Relaxed structures: ZrSnS2Se2

Sheets with different numbers of (100) layers were taken from layered ZrSnS2Se2, stacked as in the bulk. Indices refer to the conventional cell of the ordered crystal (Pm). Each sheet stands free in vacuum, and its atoms and in-plane lattice relaxed.

ZrSnS2Se2 (Pm), relaxed in PBE+D3(BJ) (GPAW):
{"group": "Pm", "cell": {"a": 5.888, "b": 3.707, "c": 6.53, "beta": 92.1}, "sites": [["S", "1a", 0.7523, 0, 0.3183], ["S", "1b", 0.2532, 0.5, 0.1646], ["Se", "1a", 0.2675, 0, 0.6631], ["Se", "1b", 0.7268, 0.5, 0.8386], ["Sn", "1b", 0.9818, 0.5, 0.5059], ["Zr", "1a", 0.0185, 0, 0.0094]]}
